Relaxed structures: MgLa2GeO6

In MgLa2GeO6, one Ge atom in 7 was replaced by Ga, Sb or Bi. All runs used one cell of 70 atoms, in which the atoms and the lattice relaxed.

MgLa2GeO6 (R-3), relaxed in r2SCAN:
{"group": "R-3", "cell": {"a": 5.521, "c": 13.334}, "sites": [["Ge", "3a", 0, 0, 0], ["La", "6c", 0, 0, 0.2494], ["Mg", "3b", 0, 0, 0.5], ["O", "18f", 0.0148, 0.5653, 0.7477]]}

MgLa2GeO6 (R-3), relaxed in r2SCAN+rVV10:
{"group": "R-3", "cell": {"a": 5.503, "c": 13.291}, "sites": [["Ge", "3b", 0, 0, 0.5], ["La", "6c", 0, 0, 0.2505], ["Mg", "3a", 0, 0, 0], ["O", "18f", 0.0142, 0.4507, 0.2477]]}

MgLa2GeO6 (R-3), relaxed in HISS:
{"group": "R-3", "cell": {"a": 5.493, "c": 13.249}, "sites": [["Ge", "3b", 0, 0, 0.5], ["La", "6c", 0, 0, 0.2507], ["Mg", "3a", 0, 0, 0], ["O", "18f", 0.0159, 0.4503, 0.2474]]}

Ga substituting for Ge in MgLa2GeO6 (R-3), 1 in 7, relaxed in r2SCAN:
{"group": "R-3", "cell": {"a": 14.639, "c": 13.337}, "sites": [["Ga", "3b", 0, 0, 0.5], ["Ge", "18f", 0.0475, 0.8094, 0.1663], ["La", "6c", 0, 0, 0.2545], ["La", "18f", 0.0468, 0.8113, 0.4171], ["La", "18f", 0.0476, 0.8099, 0.9173], ["Mg", "3a", 0, 0, 0], ["Mg", "18f", 0.0475, 0.8084, 0.6673], ["O", "18f", 0.0004, 0.1165, 0.9147], ["O", "18f", 0.021, 0.3797, 0.5816], ["O", "18f", 0.0225, 0.4976, 0.7515], ["O", "18f", 0.0266, 0.4286, 0.0864], ["O", "18f", 0.0502, 0.9235, 0.5835], ["O", "18f", 0.0691, 0.1901, 0.2477], ["O", "18f", 0.0758, 0.2395, 0.7545]]}

Ga substituting for Ge in MgLa2GeO6 (R-3), 1 in 7, relaxed in PBEsol:
{"group": "R-3", "cell": {"a": 14.614, "c": 13.259}, "sites": [["Ga", "3b", 0, 0, 0.5], ["Ge", "18f", 0.0475, 0.8094, 0.1663], ["La", "6c", 0, 0, 0.2549], ["La", "18f", 0.0468, 0.8113, 0.4169], ["La", "18f", 0.0477, 0.81, 0.9175], ["Mg", "3a", 0, 0, 0], ["Mg", "18f", 0.0475, 0.8084, 0.6673], ["O", "18f", 0.0021, 0.1176, 0.9152], ["O", "18f", 0.0202, 0.3777, 0.5821], ["O", "18f", 0.0236, 0.4968, 0.751], ["O", "18f", 0.0274, 0.4305, 0.0861], ["O", "18f", 0.0519, 0.9246, 0.5837], ["O", "18f", 0.0684, 0.1883, 0.2482], ["O", "18f", 0.0767, 0.2414, 0.7542]]}

Ga substituting for Ge in MgLa2GeO6 (R-3), 1 in 7, relaxed in r2SCAN+rVV10:
{"group": "R-3", "cell": {"a": 14.591, "c": 13.292}, "sites": [["Ga", "3a", 0, 0, 0], ["Ge", "18f", 0.0475, 0.2381, 0.6664], ["La", "6c", 0, 0, 0.2457], ["La", "18f", 0.0469, 0.2356, 0.9171], ["La", "18f", 0.0476, 0.2377, 0.4172], ["Mg", "3b", 0, 0, 0.5], ["Mg", "18f", 0.0475, 0.2391, 0.1673], ["O", "18f", 0.0003, 0.1161, 0.5852], ["O", "18f", 0.021, 0.6406, 0.0816], ["O", "18f", 0.0218, 0.5242, 0.2515], ["O", "18f", 0.0265, 0.5986, 0.5862], ["O", "18f", 0.0495, 0.1266, 0.0835], ["O", "18f", 0.069, 0.8783, 0.7477], ["O", "18f", 0.0757, 0.8369, 0.2543]]}

Sb substituting for Ge in MgLa2GeO6 (R-3), 1 in 7, spin-polarized, relaxed in r2SCAN:
{"group": "R-3", "cell": {"a": 14.725, "c": 13.401}, "sites": [["Ge", "18f", 0.047, 0.2372, 0.6665], ["La", "6c", 0, 0, 0.2542], ["La", "18f", 0.0489, 0.2377, 0.4176], ["La", "18f", 0.0497, 0.2439, 0.9153], ["Mg", "3b", 0, 0, 0.5], ["Mg", "18f", 0.0498, 0.2412, 0.1676], ["O", "18f", 0.0007, 0.8858, 0.4129], ["O", "18f", 0.0226, 0.6412, 0.083], ["O", "18f", 0.0259, 0.5271, 0.2518], ["O", "18f", 0.026, 0.5982, 0.5864], ["O", "18f", 0.0605, 0.1353, 0.0853], ["O", "18f", 0.0695, 0.8795, 0.7494], ["O", "18f", 0.0767, 0.8354, 0.2562], ["Sb", "3a", 0, 0, 0]]}

Sb substituting for Ge in MgLa2GeO6 (R-3), 1 in 7, spin-polarized, relaxed in PBEsol:
{"group": "R-3", "cell": {"a": 14.699, "c": 13.326}, "sites": [["Ge", "18f", 0.047, 0.8099, 0.1666], ["La", "6c", 0, 0, 0.2458], ["La", "18f", 0.0493, 0.8115, 0.9179], ["La", "18f", 0.05, 0.8059, 0.4152], ["Mg", "3a", 0, 0, 0], ["Mg", "18f", 0.0497, 0.8085, 0.6675], ["O", "18f", 0.0021, 0.1155, 0.9132], ["O", "18f", 0.0223, 0.3799, 0.5836], ["O", "18f", 0.0265, 0.4294, 0.0858], ["O", "18f", 0.0269, 0.4978, 0.7516], ["O", "18f", 0.0625, 0.9264, 0.5853], ["O", "18f", 0.0689, 0.1882, 0.2503], ["O", "18f", 0.0778, 0.2431, 0.7561], ["Sb", "3b", 0, 0, 0.5]]}

Sb substituting for Ge in MgLa2GeO6 (R-3), 1 in 7, spin-polarized, relaxed in r2SCAN+rVV10:
{"group": "R-3", "cell": {"a": 14.679, "c": 13.354}, "sites": [["Ge", "18f", 0.047, 0.8098, 0.1666], ["La", "6c", 0, 0, 0.246], ["La", "18f", 0.0489, 0.8111, 0.9176], ["La", "18f", 0.0497, 0.8058, 0.4155], ["Mg", "3a", 0, 0, 0], ["Mg", "18f", 0.0498, 0.8085, 0.6676], ["O", "18f", 0.0002, 0.1144, 0.913], ["O", "18f", 0.0225, 0.3819, 0.583], ["O", "18f", 0.0254, 0.4988, 0.7517], ["O", "18f", 0.0262, 0.4273, 0.0864], ["O", "18f", 0.0602, 0.9248, 0.5853], ["O", "18f", 0.0694, 0.1905, 0.2496], ["O", "18f", 0.0766, 0.2407, 0.7559], ["Sb", "3b", 0, 0, 0.5]]}

Sb substituting for Ge in MgLa2GeO6 (R-3), 1 in 7, spin-polarized, relaxed in HSE06:
{"group": "R-3", "cell": {"a": 14.71, "c": 13.369}, "sites": [["Ge", "18f", 0.047, 0.8098, 0.1665], ["La", "6c", 0, 0, 0.2456], ["La", "18f", 0.0491, 0.8113, 0.9178], ["La", "18f", 0.0498, 0.806, 0.4148], ["Mg", "3a", 0, 0, 0], ["Mg", "18f", 0.0499, 0.8086, 0.6675], ["O", "18f", 0.0018, 0.1158, 0.9129], ["O", "18f", 0.0226, 0.3802, 0.5832], ["O", "18f", 0.0259, 0.4289, 0.0862], ["O", "18f", 0.0269, 0.4986, 0.7519], ["O", "18f", 0.0615, 0.9261, 0.5855], ["O", "18f", 0.0695, 0.1888, 0.2495], ["O", "18f", 0.0771, 0.2426, 0.7566], ["Sb", "3b", 0, 0, 0.5]]}

Sb substituting for Ge in MgLa2GeO6 (R-3), 1 in 7, spin-polarized, relaxed in HISS:
{"group": "R-3", "cell": {"a": 14.655, "c": 13.319}, "sites": [["Ge", "18f", 0.0469, 0.2372, 0.6665], ["La", "6c", 0, 0, 0.2541], ["La", "18f", 0.0489, 0.2377, 0.4178], ["La", "18f", 0.0498, 0.2441, 0.9152], ["Mg", "3b", 0, 0, 0.5], ["Mg", "18f", 0.05, 0.2412, 0.1675], ["O", "18f", 0.0007, 0.8855, 0.4127], ["O", "18f", 0.023, 0.6415, 0.0829], ["O", "18f", 0.0256, 0.5979, 0.5867], ["O", "18f", 0.0263, 0.527, 0.2521], ["O", "18f", 0.0606, 0.1349, 0.0853], ["O", "18f", 0.0701, 0.8799, 0.7492], ["O", "18f", 0.0763, 0.835, 0.2565], ["Sb", "3a", 0, 0, 0]]}

Bi substituting for Ge in MgLa2GeO6 (R-3), 1 in 7, spin-polarized, relaxed in r2SCAN:
{"group": "R-3", "cell": {"a": 14.769, "c": 13.433}, "sites": [["Bi", "3a", 0, 0, 0], ["Ge", "18f", 0.0467, 0.2369, 0.6664], ["La", "6c", 0, 0, 0.2556], ["La", "18f", 0.0495, 0.2376, 0.4177], ["La", "18f", 0.0509, 0.2461, 0.9153], ["Mg", "3b", 0, 0, 0.5], ["Mg", "18f", 0.0505, 0.2425, 0.1681], ["O", "18f", 0.0008, 0.8864, 0.4125], ["O", "18f", 0.0233, 0.6419, 0.0839], ["O", "18f", 0.0257, 0.5983, 0.5866], ["O", "18f", 0.0275, 0.5283, 0.2518], ["O", "18f", 0.0659, 0.1404, 0.0878], ["O", "18f", 0.0701, 0.8801, 0.7501], ["O", "18f", 0.0779, 0.8353, 0.2581]]}

Bi substituting for Ge in MgLa2GeO6 (R-3), 1 in 7, spin-polarized, relaxed in PBEsol:
{"group": "R-3", "cell": {"a": 14.745, "c": 13.36}, "sites": [["Bi", "3b", 0, 0, 0.5], ["Ge", "18f", 0.0468, 0.81, 0.1666], ["La", "6c", 0, 0, 0.2443], ["La", "18f", 0.0501, 0.8124, 0.9181], ["La", "18f", 0.0513, 0.805, 0.4153], ["Mg", "3a", 0, 0, 0], ["Mg", "18f", 0.0503, 0.8078, 0.6681], ["O", "18f", 0.0019, 0.1149, 0.9127], ["O", "18f", 0.0233, 0.38, 0.5846], ["O", "18f", 0.026, 0.4287, 0.0858], ["O", "18f", 0.0286, 0.4981, 0.7519], ["O", "18f", 0.068, 0.9266, 0.5876], ["O", "18f", 0.0695, 0.1881, 0.2512], ["O", "18f", 0.0794, 0.2444, 0.7584]]}

Bi substituting for Ge in MgLa2GeO6 (R-3), 1 in 7, spin-polarized, relaxed in r2SCAN+rVV10:
{"group": "R-3", "cell": {"a": 14.723, "c": 13.386}, "sites": [["Bi", "3b", 0, 0, 0.5], ["Ge", "18f", 0.0468, 0.8099, 0.1665], ["La", "6c", 0, 0, 0.2448], ["La", "18f", 0.0494, 0.8119, 0.9177], ["La", "18f", 0.0509, 0.8048, 0.4155], ["Mg", "3a", 0, 0, 0], ["Mg", "18f", 0.0505, 0.8079, 0.6682], ["O", "18f", 0, 0.1139, 0.9127], ["O", "18f", 0.0234, 0.382, 0.5839], ["O", "18f", 0.0258, 0.4268, 0.0866], ["O", "18f", 0.0269, 0.4991, 0.7518], ["O", "18f", 0.0654, 0.925, 0.5879], ["O", "18f", 0.0701, 0.1905, 0.2503], ["O", "18f", 0.0779, 0.2421, 0.7579]]}

Bi substituting for Ge in MgLa2GeO6 (R-3), 1 in 7, spin-polarized, relaxed in HSE06:
{"group": "R-3", "cell": {"a": 14.75, "c": 13.401}, "sites": [["Bi", "3a", 0, 0, 0], ["Ge", "18f", 0.0467, 0.2369, 0.6664], ["La", "6c", 0, 0, 0.2561], ["La", "18f", 0.0496, 0.2376, 0.418], ["La", "18f", 0.051, 0.2461, 0.9148], ["Mg", "3b", 0, 0, 0.5], ["Mg", "18f", 0.0506, 0.2424, 0.1679], ["O", "18f", 0.0017, 0.8865, 0.4124], ["O", "18f", 0.0234, 0.643, 0.0841], ["O", "18f", 0.0254, 0.5971, 0.5864], ["O", "18f", 0.0285, 0.5294, 0.252], ["O", "18f", 0.0665, 0.1402, 0.0875], ["O", "18f", 0.0701, 0.8812, 0.7501], ["O", "18f", 0.0782, 0.8345, 0.2584]]}

Bi substituting for Ge in MgLa2GeO6 (R-3), 1 in 7, spin-polarized, relaxed in HISS:
{"group": "R-3", "cell": {"a": 14.692, "c": 13.349}, "sites": [["Bi", "3b", 0, 0, 0.5], ["Ge", "18f", 0.0467, 0.8098, 0.1664], ["La", "6c", 0, 0, 0.2444], ["La", "18f", 0.0495, 0.8119, 0.9179], ["La", "18f", 0.051, 0.8047, 0.4151], ["Mg", "3a", 0, 0, 0], ["Mg", "18f", 0.0507, 0.8084, 0.6679], ["O", "18f", 0.0005, 0.1146, 0.9123], ["O", "18f", 0.0238, 0.3817, 0.5838], ["O", "18f", 0.0252, 0.4271, 0.087], ["O", "18f", 0.0277, 0.4997, 0.7522], ["O", "18f", 0.0653, 0.9259, 0.5876], ["O", "18f", 0.0707, 0.1904, 0.2499], ["O", "18f", 0.0774, 0.2424, 0.7584]]}
